Relaxed structures: ThAu

Superlattices of ThAu and ErAu were built with (100) interfaces. Each has n planes of Th and then n of Er, and n was varied. Each stands free: its atoms and lattice relaxed, so the two kinds of layer share one in-plane lattice. The two pure crystals are given unstrained, in the same structure.

ThAu (Cmcm), unstable to distortion according to a learned potential, relaxed in PBEsol:
{"group": "Cmcm", "cell": {"a": 3.795, "b": 11.695, "c": 4.528}, "sites": [["Au", "4c", 0, 0.4243, 0.75], ["Th", "4c", 0, 0.1493, 0.75]]}

ErAu (Cmcm), spin-polarized, relaxed in PBEsol:
{"group": "Cmcm", "cell": {"a": 3.737, "b": 10.783, "c": 4.622}, "sites": [["Au", "4c", 0, 0.4153, 0.75], ["Er", "4c", 0, 0.1399, 0.75]]}
